Relaxed structures: FeCo6Pt7

Biaxial strain was applied to FeCo6Pt7 in the (001) plane. Positive strain is tensile. The atoms and the rest of the lattice relaxed, so that the only stress is the imposed one.

FeCo6Pt7 (P4/mmm), -0.5% biaxial strain in the (001) plane, spin-polarized, relaxed in PBE:
{"group": "P4/mmm", "cell": {"a": 2.686, "c": 26.282}, "sites": [["Co", "2g", 0, 0, 0.1441], ["Co", "2g", 0, 0, 0.2866], ["Co", "2g", 0, 0, 0.4289], ["Fe", "1a", 0, 0, 0], ["Pt", "1d", 0.5, 0.5, 0.5], ["Pt", "2h", 0.5, 0.5, 0.0729], ["Pt", "2h", 0.5, 0.5, 0.2154], ["Pt", "2h", 0.5, 0.5, 0.3577]]}

FeCo6Pt7 (P4/mmm), -1% biaxial strain in the (001) plane, spin-polarized, relaxed in PBE:
{"group": "P4/mmm", "cell": {"a": 2.673, "c": 26.423}, "sites": [["Co", "2g", 0, 0, 0.1442], ["Co", "2g", 0, 0, 0.2866], ["Co", "2g", 0, 0, 0.4289], ["Fe", "1a", 0, 0, 0], ["Pt", "1d", 0.5, 0.5, 0.5], ["Pt", "2h", 0.5, 0.5, 0.0729], ["Pt", "2h", 0.5, 0.5, 0.2155], ["Pt", "2h", 0.5, 0.5, 0.3577]]}

FeCo6Pt7 (P4/mmm), -1.5% biaxial strain in the (001) plane, spin-polarized, relaxed in PBE:
{"group": "P4/mmm", "cell": {"a": 2.659, "c": 26.564}, "sites": [["Co", "2g", 0, 0, 0.1441], ["Co", "2g", 0, 0, 0.2866], ["Co", "2g", 0, 0, 0.4289], ["Fe", "1a", 0, 0, 0], ["Pt", "1d", 0.5, 0.5, 0.5], ["Pt", "2h", 0.5, 0.5, 0.0728], ["Pt", "2h", 0.5, 0.5, 0.2154], ["Pt", "2h", 0.5, 0.5, 0.3577]]}

FeCo6Pt7 (P4/mmm), -1.5% biaxial strain in the (001) plane, other dimensions held, spin-polarized, relaxed in PBE:
{"group": "P4/mmm", "cell": {"a": 2.659, "c": 26.139}, "sites": [["Co", "2g", 0, 0, 0.1441], ["Co", "2g", 0, 0, 0.2866], ["Co", "2g", 0, 0, 0.4289], ["Fe", "1a", 0, 0, 0], ["Pt", "1d", 0.5, 0.5, 0.5], ["Pt", "2h", 0.5, 0.5, 0.0728], ["Pt", "2h", 0.5, 0.5, 0.2154], ["Pt", "2h", 0.5, 0.5, 0.3577]]}
